MgZnPN3 (Cm)

MgZnPN3 was derived from Zn2PN3 (Cmc21) by making a 1 + 1 superlattice of Zn and Mg (001) planes.

Structure relaxed by HSE06 in the program VASP. Also run on that structure: mBJ (VASP). Relaxed separately: r2SCAN (VASP) and the machine-learned potential PET-OMat-S.

Computing times, on virtual CPUs of a shared Intel Xeon server
Method | k-points | One run
HSE06 (VASP) | 3×3×3 | 4.4 min on 8 CPUs
r2SCAN (VASP) | 5×5×5 | 3.9 min on 2 CPUs
mBJ (VASP) | 5×5×5 | 4 min on 1 CPU
r2SCANh (VASP) | 3×3×3 | 3.1 min on 8 CPUs
HSE06+BSE (VASP) | 5×6×6 | 16 min on 16 CPUs
PET-OMat-S | n/a | under 1 s on 1 CPU
One run is the wall time to compute the 12-atom cell from scratch, at fixed geometry with those k-points, plus any analysis of its bands, orbitals and charges, which differs between methods. Semilocal runs correct the energies, forces and stresses of HSE06 (VASP) for a coarse k-mesh, and a single run's time leaves them out. The time of a method with +BSE in its name includes its semilocal bands and screening, but not the run whose gap it borrows.

The formation energy's elemental references include orthorhombic P. The HSE06 k-mesh is coarse, which can put its gap about 0.05 eV off.

The crystal is monoclinic (Cm). Its primitive cell in extended XYZ format, in Å:
12
Lattice="-0.0069 -0.0119 4.8371 5.5057 -0.0106 -0.0075 -2.715 4.7897 -0.0075" pbc="T T T"
N 1.078 1.847 0.779
N 1.71 2.929 3.196
N -0.62 1.616 2.841
N 3.4 3.149 0.42
N 1.712 0.254 2.841
N 1.072 4.508 0.42
P 0.947 1.622 2.453
P 1.844 3.157 0.052
Mg 4.605 1.555 0.059
Mg -0.909 4.775 0.059
Zn -1.819 3.22 2.444
Zn 3.698 -0.001 2.444

Mg has 4 N at 2.03 to 2.12 Å; Zn has 4 N at 2.04 to 2.14 Å; P has 4 N at 1.60 to 1.71 Å.

Property | HSE06 | r2SCAN | PET-OMat-S | mBJ
Band gap (eV) | 4.28 | 3.37 | n/a | 4.12
Formation energy (eV/atom) | −0.797 | −0.890 | −0.716 | n/a
Volume per atom (Å³) | 10.62 | 10.61 | 10.93 | n/a
Bulk modulus (GPa) | n/a | n/a | 158 | n/a
Harmonic-mean electron mass (m_e) | 0.360 | 0.350 | n/a | 0.388
Harmonic-mean hole mass (m_e) | 0.95 | 1.03 | n/a | 1.11

In HSE06 the gap is indirect; the conduction edge is mainly N s and Zn s. Excitons were added by the Bethe-Salpeter equation (HSE06+BSE, in VASP), on PBEsol bands moved rigidly to the gap of HSE06. The equation's k-mesh and limited bands can put its refractive index 5% off, or 10% near the absorption edge. HSE06's gap is often 1 to 3 eV too narrow in a wide-gap crystal, and about 1 eV in a thin film, which puts the excitons too low by as much, and an index up to 15% too high. In HSE06+BSE, the mean refractive index at 589 nm is 2.24.

At 0 K, PET-OMat-S finds no imaginary vibration in a supercell of 24 atoms.